Crystal record: Sc2Rh4Cu2B (I4/mmm)

The starting structure is a calculated one from the Alexandria database (agm004567854).

Method
r2SCAN: meta-GGA DFT (our DFT code), gave the structure
HSE06: hybrid DFT (our DFT code), at the r2SCAN geometry
PBEsol: plane-wave DFT (our DFT code), relaxed for itself
MACE-MPA-0: machine-learned potential, relaxed for itself

Computing times, on virtual CPUs of a shared AMD EPYC server
Method | k-points | One run
r2SCAN (our DFT code) | 7×7×7 | 62 s on 1 CPU
r2SCAN (VASP) | 7×7×7 | not given
PBEsol (our DFT code) | 7×7×7 | 54 s on 1 CPU
MS0 (VASP) | 7×7×7 | not given
r2SCAN+SOC (our DFT code) | 7×7×7 | 92 s on 1 CPU
HSE06 (our DFT code) | 7×7×7 | 39 s on 8 CPUs
MACE-MPA-0 | n/a | 1 s on 1 CPU
PBEsol+DMFT (w2dynamics) | 8×8×8 | not given
One run is the wall time to compute the 9-atom cell from scratch, at fixed geometry with those k-points, plus any analysis of its bands, orbitals and charges, which differs between methods. DMFT's k-points and times are for primitive cells, which can have fewer atoms, and one run covers its bands and all the iterations of its loop.

HSE06 tends to make a metal's bands too wide and its moments too large, so a GGA is often nearer to measurement. The density of states is a broadened average over interpolated bands, and can be 20% or more from the value at the Fermi level itself.

Structure
The crystal is tetragonal, I4/mmm (No. 139), with a = 5.715 Å, c = 7.492 Å. Its sites are B 2a (0, 0, 0); Sc 4d (0, 1/2, 1/4); Cu 4e (0, 0, 0.269); Rh 8h (0.254, 0.254, 0).

Properties
Property | r2SCAN | HSE06 | PBEsol | MACE-MPA-0
Formation energy (eV/atom) | −0.742 | n/a | −0.696 | −0.683
Volume per atom (Å³) | 13.60 | n/a | 13.37 | 14.01
Bulk modulus (GPa) | n/a | n/a | 191 | 164
Density of states at E_F (states/eV per atom) | 0.25 | 0.18 | 0.29 | n/a
Shear modulus (GPa) | n/a | n/a | 72 | 50
Debye temperature from elasticity (K) | n/a | n/a | 403 | 339
Highest phonon at Γ (cm⁻¹) | n/a | n/a | 623 | 553

It has no band gap in r2SCAN. It has none in HSE06 either. Dynamical mean-field theory (PBEsol+DMFT in w2dynamics; U = 4.5 eV and J = 0.67 eV on Rh d) describes the paramagnet at 600 K. Such results depend on U and J. The paramagnet is a Fermi liquid. It has a mass enhancement of 1.1 and no large unscreened d moment.

Stability
At 0 K, PBEsol finds no imaginary vibration at the zone centre.